Relaxed structures: CrMoN2

The Cr and Mo atoms of CrMoN2 were arranged in different patterns on the sites that they share. All patterns used one cell of 16 atoms with 8 of these sites, and the atoms and the lattice relaxed.

CrMoN2 (P3m1), P3m1 order with 12% unlike pairs, relaxed in PBE (VASP) (doubtful):
{"group": "P3m1", "cell": {"a": 2.791, "c": 10.856}, "sites": [["Cr", "1a", 0, 0, 0.2595], ["Cr", "1a", 0, 0, 0.4915], ["Mo", "1a", 0, 0, 0.0082], ["Mo", "1a", 0, 0, 0.7406], ["N", "1b", "1/3", "2/3", 0.1427], ["N", "1b", "1/3", "2/3", 0.3762], ["N", "1c", "2/3", "1/3", 0.6127], ["N", "1c", "2/3", "1/3", 0.8684]]}

CrMoN2 (P63/mmc), P-3m1 order with 25% unlike pairs, relaxed in PBE (VASP) (doubtful):
{"group": "P6_3/mmc", "cell": {"a": 2.771, "c": 10.945}, "sites": [["Cr", "2b", 0, 0, 0.25], ["Mo", "2a", 0, 0, 0], ["N", "4f", "1/3", "2/3", 0.1348]]}

CrMoN2 (P3m1), P3m1 order with 19% unlike pairs, relaxed in PBE (VASP):
{"group": "P3m1", "cell": {"a": 2.782, "c": 21.795}, "sites": [["Cr", "1a", 0, 0, 0.0062], ["Cr", "1a", 0, 0, 0.122], ["Cr", "1a", 0, 0, 0.3729], ["Cr", "1a", 0, 0, 0.6232], ["Mo", "1a", 0, 0, 0.2476], ["Mo", "1a", 0, 0, 0.498], ["Mo", "1a", 0, 0, 0.7483], ["Mo", "1a", 0, 0, 0.8819], ["N", "1b", "1/3", "2/3", 0.0636], ["N", "1b", "1/3", "2/3", 0.1797], ["N", "1b", "1/3", "2/3", 0.5656], ["N", "1b", "1/3", "2/3", 0.6815], ["N", "1c", "2/3", "1/3", 0.3151], ["N", "1c", "2/3", "1/3", 0.4306], ["N", "1c", "2/3", "1/3", 0.8181], ["N", "1c", "2/3", "1/3", 0.9456]]}

CrMoN2 (P-3m1), P-3m1 order with 12% unlike pairs, relaxed in PBE (VASP):
{"group": "P-3m1", "cell": {"a": 2.791, "c": 21.709}, "sites": [["Cr", "1a", 0, 0, 0], ["Cr", "1b", 0, 0, 0.5], ["Cr", "2c", 0, 0, 0.1166], ["Mo", "2c", 0, 0, 0.2422], ["Mo", "2c", 0, 0, 0.3761], ["N", "2d", "1/3", "2/3", 0.3124], ["N", "2d", "1/3", "2/3", 0.4404], ["N", "2d", "1/3", "2/3", 0.8247], ["N", "2d", "1/3", "2/3", 0.9413]]}
